Relaxed structures: WO3

One point defect at a time was put into WO3: O vacancy; W vacancy; H interstitial. The perfect cell has 32 atoms. Its lattice was held, and the atoms relaxed.

A neutral O vacancy in WO3 (Pm-3m), 32-atom cell, spin-polarized, relaxed in PBEsol (GPAW):
{"group": "P4/mmm", "cell": {"a": 7.602, "c": 7.602}, "sites": [["O", "1b", 0, 0, 0.5], ["O", "1c", 0.5, 0.5, 0], ["O", "1d", 0.5, 0.5, 0.5], ["O", "2e", 0, 0.5, 0.5], ["O", "2f", 0, 0.5, 0], ["O", "8s", 0, 0.2447, 0.2393], ["O", "8t", 0.2488, 0.5, 0.2499], ["W", "2g", 0, 0, 0.264], ["W", "2h", 0.5, 0.5, 0.2501], ["W", "4i", 0, 0.5, 0.248]]}

A neutral H interstitial in WO3 (Pm-3m), 32-atom cell, spin-polarized, relaxed in PBEsol (GPAW):
{"group": "Pm-3m", "cell": {"a": 7.602}, "sites": [["H", "1a", 0, 0, 0], ["O", "12i", 0, 0.2501, 0.2501], ["O", "12j", 0.2501, 0.2501, 0.5], ["W", "8g", 0.2501, 0.2501, 0.2501]]}
